ZrSc7Sb4 (I-42m)

ZrSc7Sb4 was derived from Sc2Sb (P4/nmm) by replacing 12.5% of the Sc by Zr in an ordered pattern.

The geometry is from r2SCAN (500 eV cutoff) under symmetry constraints. Values from the hybrid HSE06, PBEsol and the machine-learned potential PET-OMAD-S follow a separate relaxation.

Computing times, on virtual CPUs of a shared AMD EPYC server
Method | k-points | One run
r2SCAN | 6×6×6 | 98 s on 1 CPU
PBEsol | 6×6×6 | 70 s on 1 CPU
HSE06 | 6×6×6 | 83 s on 12 CPUs
PET-OMAD-S | n/a | under 1 s on 1 CPU
One run is the wall time to compute the 12-atom cell from scratch, at fixed geometry with those k-points, plus any analysis of its bands, orbitals and charges, which differs between methods.

HSE06 tends to make a metal's bands too wide and its moments too large, so a GGA is often nearer to measurement. The density of states is a broadened average over interpolated bands, and can be 20% or more from the value at the Fermi level itself.

Property | r2SCAN | HSE06 | PBEsol | PET-OMAD-S
Formation energy (eV/atom) | −0.898 | −0.897 | −0.829 | −0.838
Volume per atom (Å³) | 23.20 | 23.05 | 22.42 | 22.35
Bulk modulus (GPa) | n/a | n/a | 83 | 76
Density of states within 0.4 eV of E_F (states/eV per atom) | 0.78 | 0.58 | 0.85 | n/a
Shear modulus (GPa) | n/a | n/a | 43 | 38
Debye temperature from elasticity (K) | n/a | n/a | 330 | 311

It has no band gap in r2SCAN, and the states at the Fermi level are mainly Sc d. It has none in HSE06 either.

At 0 K, r2SCAN finds no imaginary vibration at the zone centre. Its r2SCAN energy of mixing from Sc2Sb and Zr2Sb in the P4/nmm structure is −6 meV/atom.

{"space_group": "I-42m (No. 121)", "abc_angstrom": [5.975, 5.975, 15.596], "angles": [90, 90, 90], "sites": [["Zr", "2a", 0, 0, 0], ["Sc", "2b", 0, 0, 0.5], ["Sc", "4c", 0, 0.5, 0], ["Sc", "8i", 0.2526, 0.2526, 0.3285], ["Sb", "8i", 0.2517, 0.2517, 0.14]]}